Relaxed structures: NaNbO3

In NaNbO3, one Nb atom in 6 was replaced by Zr, Mo or Hf. All runs used one cell of 30 atoms, in which the atoms and the lattice relaxed.

Zr substituting for Nb in NaNbO3 (R3c), 1 in 6, relaxed in PBE (GPAW):
30
Lattice="-5.5704 0 0 2.7852 -4.8241 0 0 0 13.9708" pbc="T T T"
Zr 0 0 0.127
O -3.154 -3.157 1.216
O -1.259 -1.153 1.216
O -3.942 -0.514 1.216
Na 0 -3.216 1.546
Nb -2.785 -1.608 2.459
O 0.279 -4.815 3.524
O -1.524 -2.658 3.524
O 1.245 -2.175 3.524
Na 0 0 3.771
Nb 0 -3.216 4.842
O -1.257 -4.275 5.81
O 1.546 -3.775 5.81
O -0.289 -1.598 5.81
Na -2.785 -1.608 6.079
Nb 0 0 7.178
O -2.47 -3.209 8.106
O -4.329 -1.081 8.106
O -1.557 -0.535 8.106
Na 0 -3.216 8.435
Nb -2.785 -1.608 9.497
O -0.342 -4.818 10.406
O 1.559 -2.712 10.406
O -1.216 -2.119 10.406
Na 0 0 10.738
Nb 0 -3.216 11.807
O 1.175 -4.358 12.721
O -1.577 -3.663 12.721
O 0.402 -1.627 12.721
Na -2.785 -1.608 13.138

Mo substituting for Nb in NaNbO3 (R3c), 1 in 6, spin-polarized, relaxed in PBE (GPAW):
30
Lattice="-5.5114 -0.0008 0.001 2.755 -4.8077 -0.0236 -0.0024 0.0667 13.7313" pbc="T T T"
Mo 2.731 -4.778 0.1
O -3.064 -3.257 1.118
O -1.256 -1.054 1.111
O -4.041 -0.575 1.162
Na -0.026 -3.173 1.367
Nb -2.756 -1.546 2.422
O -1.526 -2.704 3.388
O 1.212 -2.138 3.442
O -2.425 -0.01 3.43
Na -2.759 -4.759 3.654
Nb -0.037 -3.128 4.718
O -1.258 -4.293 5.683
O 1.517 -3.71 5.734
O -0.373 -1.594 5.73
Na -2.791 -1.535 5.954
Nb -2.758 -4.712 7.011
O -2.415 -3.172 8.023
O -4.29 -1.064 7.999
O -1.545 -0.478 8.054
Na 0 -3.122 8.223
Nb -2.79 -1.502 9.32
O 1.499 -2.641 10.296
O -3.12 0.049 10.343
O -1.258 -2.074 10.352
Na 2.718 -4.723 10.509
Nb -0.01 -3.106 11.59
O 1.254 -4.199 12.599
O 0.278 -1.534 12.627
O -1.519 -3.721 12.653
Na -2.762 -1.508 12.816

Hf substituting for Nb in NaNbO3 (R3c), 1 in 6, spin-polarized, relaxed in PBE (GPAW):
30
Lattice="-5.5697 0 0 2.7848 -4.8235 0 0 0 13.9488" pbc="T T T"
Hf 0 0 0.106
O -3.148 -3.158 1.213
O -1.261 -1.147 1.213
O -3.945 -0.519 1.213
Na 0 -3.216 1.538
Nb -2.785 -1.608 2.444
O 0.276 -4.814 3.521
O -1.522 -2.655 3.521
O 1.246 -2.177 3.521
Na 0 0 3.755
Nb 0 -3.216 4.835
O -1.255 -4.277 5.806
O 1.547 -3.772 5.806
O -0.292 -1.598 5.806
Na -2.785 -1.608 6.06
Nb 0 0 7.168
O -2.467 -3.209 8.103
O -4.33 -1.082 8.103
O -1.557 -0.532 8.103
Na 0 -3.216 8.409
Nb -2.785 -1.608 9.481
O -0.341 -4.817 10.4
O 1.558 -2.71 10.4
O -1.216 -2.119 10.4
Na 0 0 10.693
Nb 0 -3.216 11.785
O 1.18 -4.353 12.71
O -1.575 -3.669 12.71
O 0.395 -1.626 12.71
Na -2.785 -1.608 13.108
